Relaxed structures: Ti4C2SSe

In Ti4C2SSe, one S atom in 4 was replaced by F, Cl or As. All runs used one cell of 32 atoms, in which the atoms and the lattice relaxed.

Ti4C2SSe (P-6m2), relaxed in r2SCAN+SOC:
{"group": "P-6m2", "cell": {"a": 3.234, "c": 11.424}, "sites": [["C", "2i", "2/3", "1/3", 0.2555], ["S", "1d", "1/3", "2/3", 0.5], ["Se", "1a", 0, 0, 0], ["Ti", "2g", 0, 0, 0.3523], ["Ti", "2h", "1/3", "2/3", 0.16]]}

Ti4C2SSe (P-6m2), relaxed in HSE03:
{"group": "P-6m2", "cell": {"a": 3.21, "c": 11.378}, "sites": [["C", "2i", "2/3", "1/3", 0.2556], ["S", "1d", "1/3", "2/3", 0.5], ["Se", "1a", 0, 0, 0], ["Ti", "2g", 0, 0, 0.3521], ["Ti", "2h", "1/3", "2/3", 0.1601]]}

Ti4C2SSe (P-6m2), relaxed in HSE06:
{"group": "P-6m2", "cell": {"a": 3.208, "c": 11.369}, "sites": [["C", "2i", "2/3", "1/3", 0.2556], ["S", "1d", "1/3", "2/3", 0.5], ["Se", "1a", 0, 0, 0], ["Ti", "2g", 0, 0, 0.352], ["Ti", "2h", "1/3", "2/3", 0.1601]]}

F substituting for S in Ti4C2SSe (P-6m2), 1 in 4, relaxed in r2SCAN:
{"group": "P-6m2", "cell": {"a": 6.452, "c": 11.396}, "sites": [["C", "2i", "2/3", "1/3", 0.2567], ["C", "6n", 0.166, 0.3321, 0.2575], ["F", "1b", 0, 0, 0.5], ["S", "3k", 0.5004, 0.0008, 0.5], ["Se", "1c", "1/3", "2/3", 0], ["Se", "3j", 0.333, 0.1665, 0], ["Ti", "2g", 0, 0, 0.1616], ["Ti", "2h", "1/3", "2/3", 0.3523], ["Ti", "6n", 0.338, 0.169, 0.351], ["Ti", "6n", 0.5002, 0.0004, 0.1602]]}

F substituting for S in Ti4C2SSe (P-6m2), 1 in 4, relaxed in PBEsol:
{"group": "P-6m2", "cell": {"a": 6.378, "c": 11.324}, "sites": [["C", "2i", "2/3", "1/3", 0.257], ["C", "6n", 0.1662, 0.3324, 0.2576], ["F", "1b", 0, 0, 0.5], ["S", "3k", 0.5005, 0.0011, 0.5], ["Se", "1c", "1/3", "2/3", 0], ["Se", "3j", 0.3329, 0.1665, 0], ["Ti", "2g", 0, 0, 0.1613], ["Ti", "2h", "1/3", "2/3", 0.3535], ["Ti", "6n", 0.3373, 0.1687, 0.3522], ["Ti", "6n", 0.5002, 0.0004, 0.1599]]}

F substituting for S in Ti4C2SSe (P-6m2), 1 in 4, relaxed in r2SCAN+SOC:
{"group": "P-6m2", "cell": {"a": 6.452, "c": 11.397}, "sites": [["C", "2i", "2/3", "1/3", 0.2566], ["C", "6n", 0.166, 0.3321, 0.2575], ["F", "1b", 0, 0, 0.5], ["S", "3k", 0.5004, 0.0007, 0.5], ["Se", "1c", "1/3", "2/3", 0], ["Se", "3j", 0.333, 0.1665, 0], ["Ti", "2g", 0, 0, 0.1616], ["Ti", "2h", "1/3", "2/3", 0.3523], ["Ti", "6n", 0.3379, 0.169, 0.3509], ["Ti", "6n", 0.5002, 0.0004, 0.1602]]}

F substituting for S in Ti4C2SSe (P-6m2), 1 in 4, relaxed in HSE03:
{"group": "P-6m2", "cell": {"a": 6.411, "c": 11.35}, "sites": [["C", "2i", "2/3", "1/3", 0.2563], ["C", "6n", 0.166, 0.332, 0.2575], ["F", "1b", 0, 0, 0.5], ["S", "3k", 0.5004, 0.0009, 0.5], ["Se", "1c", "1/3", "2/3", 0], ["Se", "3j", 0.333, 0.1665, 0], ["Ti", "2g", 0, 0, 0.1616], ["Ti", "2h", "1/3", "2/3", 0.3519], ["Ti", "6n", 0.3382, 0.1691, 0.3503], ["Ti", "6n", 0.5002, 0.0005, 0.1603]]}

F substituting for S in Ti4C2SSe (P-6m2), 1 in 4, relaxed in HSE06:
{"group": "P-6m2", "cell": {"a": 6.409, "c": 11.339}, "sites": [["C", "2i", "2/3", "1/3", 0.2563], ["C", "6n", 0.166, 0.3319, 0.2575], ["F", "1b", 0, 0, 0.5], ["S", "3k", 0.5004, 0.0008, 0.5], ["Se", "1c", "1/3", "2/3", 0], ["Se", "3j", 0.3331, 0.1665, 0], ["Ti", "2g", 0, 0, 0.1615], ["Ti", "2h", "1/3", "2/3", 0.3518], ["Ti", "6n", 0.3383, 0.1691, 0.3502], ["Ti", "6n", 0.5003, 0.0006, 0.1603]]}

Cl substituting for S in Ti4C2SSe (P-6m2), 1 in 4, relaxed in r2SCAN:
{"group": "P-6m2", "cell": {"a": 6.48, "c": 11.452}, "sites": [["C", "2i", "2/3", "1/3", 0.253], ["C", "6n", 0.1665, 0.333, 0.2554], ["Cl", "1b", 0, 0, 0.5], ["S", "3k", 0.5009, 0.0018, 0.5], ["Se", "1c", "1/3", "2/3", 0], ["Se", "3j", 0.3328, 0.1664, 0], ["Ti", "2g", 0, 0, 0.1606], ["Ti", "2h", "1/3", "2/3", 0.3515], ["Ti", "6n", 0.0007, 0.5004, 0.1592], ["Ti", "6n", 0.3415, 0.1707, 0.3483]]}

Cl substituting for S in Ti4C2SSe (P-6m2), 1 in 4, relaxed in PBEsol:
{"group": "P-6m2", "cell": {"a": 6.4, "c": 11.373}, "sites": [["C", "2i", "2/3", "1/3", 0.2536], ["C", "6n", 0.1666, 0.3332, 0.2557], ["Cl", "1b", 0, 0, 0.5], ["S", "3k", 0.5009, 0.0017, 0.5], ["Se", "1c", "1/3", "2/3", 0], ["Se", "3j", 0.3328, 0.1664, 0], ["Ti", "2g", 0, 0, 0.1602], ["Ti", "2h", "1/3", "2/3", 0.3528], ["Ti", "6n", 0.0007, 0.5004, 0.159], ["Ti", "6n", 0.3401, 0.1701, 0.3499]]}

Cl substituting for S in Ti4C2SSe (P-6m2), 1 in 4, relaxed in r2SCAN+SOC:
{"group": "P-6m2", "cell": {"a": 6.48, "c": 11.452}, "sites": [["C", "2i", "2/3", "1/3", 0.253], ["C", "6n", 0.1665, 0.333, 0.2554], ["Cl", "1b", 0, 0, 0.5], ["S", "3k", 0.5009, 0.0017, 0.5], ["Se", "1c", "1/3", "2/3", 0], ["Se", "3j", 0.3329, 0.1664, 0], ["Ti", "2g", 0, 0, 0.1605], ["Ti", "2h", "1/3", "2/3", 0.3515], ["Ti", "6n", 0.0007, 0.5004, 0.1592], ["Ti", "6n", 0.3413, 0.1707, 0.3482]]}

Cl substituting for S in Ti4C2SSe (P-6m2), 1 in 4, relaxed in HSE03:
{"group": "P-6m2", "cell": {"a": 6.435, "c": 11.406}, "sites": [["C", "2i", "2/3", "1/3", 0.2529], ["C", "6n", 0.1665, 0.3331, 0.2555], ["Cl", "1b", 0, 0, 0.5], ["S", "3k", 0.5009, 0.0018, 0.5], ["Se", "1c", "1/3", "2/3", 0], ["Se", "3j", 0.3329, 0.1664, 0], ["Ti", "2g", 0, 0, 0.1606], ["Ti", "2h", "1/3", "2/3", 0.3513], ["Ti", "6n", 0.0006, 0.5003, 0.1593], ["Ti", "6n", 0.3413, 0.1706, 0.348]]}

Cl substituting for S in Ti4C2SSe (P-6m2), 1 in 4, relaxed in HSE06:
{"group": "P-6m2", "cell": {"a": 6.432, "c": 11.395}, "sites": [["C", "2i", "2/3", "1/3", 0.2528], ["C", "6n", 0.1665, 0.3331, 0.2554], ["Cl", "1b", 0, 0, 0.5], ["S", "3k", 0.5009, 0.0018, 0.5], ["Se", "1c", "1/3", "2/3", 0], ["Se", "3j", 0.3329, 0.1664, 0], ["Ti", "2g", 0, 0, 0.1606], ["Ti", "2h", "1/3", "2/3", 0.3512], ["Ti", "6n", 0.0005, 0.5002, 0.1593], ["Ti", "6n", 0.3413, 0.1707, 0.3479]]}

As substituting for S in Ti4C2SSe (P-6m2), 1 in 4, relaxed in r2SCAN:
{"group": "P-6m2", "cell": {"a": 6.475, "c": 11.491}, "sites": [["As", "1b", 0, 0, 0.5], ["C", "2i", "2/3", "1/3", 0.2532], ["C", "6n", 0.1668, 0.3336, 0.2546], ["S", "3k", 0.5001, 0.0002, 0.5], ["Se", "1c", "1/3", "2/3", 0], ["Se", "3j", 0.333, 0.1665, 0], ["Ti", "2g", 0, 0, 0.1597], ["Ti", "2h", "1/3", "2/3", 0.3514], ["Ti", "6n", 0.0008, 0.5004, 0.159], ["Ti", "6n", 0.3359, 0.168, 0.351]]}

As substituting for S in Ti4C2SSe (P-6m2), 1 in 4, relaxed in PBEsol:
{"group": "P-6m2", "cell": {"a": 6.399, "c": 11.421}, "sites": [["As", "1b", 0, 0, 0.5], ["C", "2i", "2/3", "1/3", 0.2531], ["C", "6n", 0.1668, 0.3335, 0.2549], ["S", "3k", 0.5002, 0.0004, 0.5], ["Se", "1c", "1/3", "2/3", 0], ["Se", "3j", 0.333, 0.1665, 0], ["Ti", "2g", 0, 0, 0.1594], ["Ti", "2h", "1/3", "2/3", 0.3522], ["Ti", "6n", 0.001, 0.5005, 0.1586], ["Ti", "6n", 0.3369, 0.1685, 0.3514]]}

As substituting for S in Ti4C2SSe (P-6m2), 1 in 4, relaxed in r2SCAN+SOC:
{"group": "P-6m2", "cell": {"a": 6.473, "c": 11.497}, "sites": [["As", "1b", 0, 0, 0.5], ["C", "2i", "2/3", "1/3", 0.2532], ["C", "6n", 0.1668, 0.3335, 0.2546], ["S", "3k", 0.5001, 0.0001, 0.5], ["Se", "1c", "1/3", "2/3", 0], ["Se", "3j", 0.3331, 0.1665, 0], ["Ti", "2g", 0, 0, 0.1597], ["Ti", "2h", "1/3", "2/3", 0.3513], ["Ti", "6n", 0.0008, 0.5004, 0.1591], ["Ti", "6n", 0.3359, 0.168, 0.351]]}

As substituting for S in Ti4C2SSe (P-6m2), 1 in 4, relaxed in HSE03:
{"group": "P-6m2", "cell": {"a": 6.427, "c": 11.45}, "sites": [["As", "1b", 0, 0, 0.5], ["C", "2i", "2/3", "1/3", 0.2533], ["C", "6n", 0.1668, 0.3336, 0.2547], ["S", "3k", 0.5001, 0.0002, 0.5], ["Se", "1c", "1/3", "2/3", 0], ["Se", "3j", 0.333, 0.1665, 0], ["Ti", "2g", 0, 0, 0.1598], ["Ti", "2h", "1/3", "2/3", 0.3512], ["Ti", "6n", 0.0008, 0.5004, 0.1591], ["Ti", "6n", 0.3362, 0.1681, 0.3508]]}

As substituting for S in Ti4C2SSe (P-6m2), 1 in 4, relaxed in HSE06:
{"group": "P-6m2", "cell": {"a": 6.423, "c": 11.441}, "sites": [["As", "1b", 0, 0, 0.5], ["C", "2i", "2/3", "1/3", 0.2533], ["C", "6n", 0.1668, 0.3336, 0.2547], ["S", "3k", 0.5001, 0.0002, 0.5], ["Se", "1c", "1/3", "2/3", 0], ["Se", "3j", 0.333, 0.1665, 0], ["Ti", "2g", 0, 0, 0.1598], ["Ti", "2h", "1/3", "2/3", 0.3511], ["Ti", "6n", 0.0008, 0.5004, 0.1591], ["Ti", "6n", 0.3362, 0.1681, 0.3508]]}
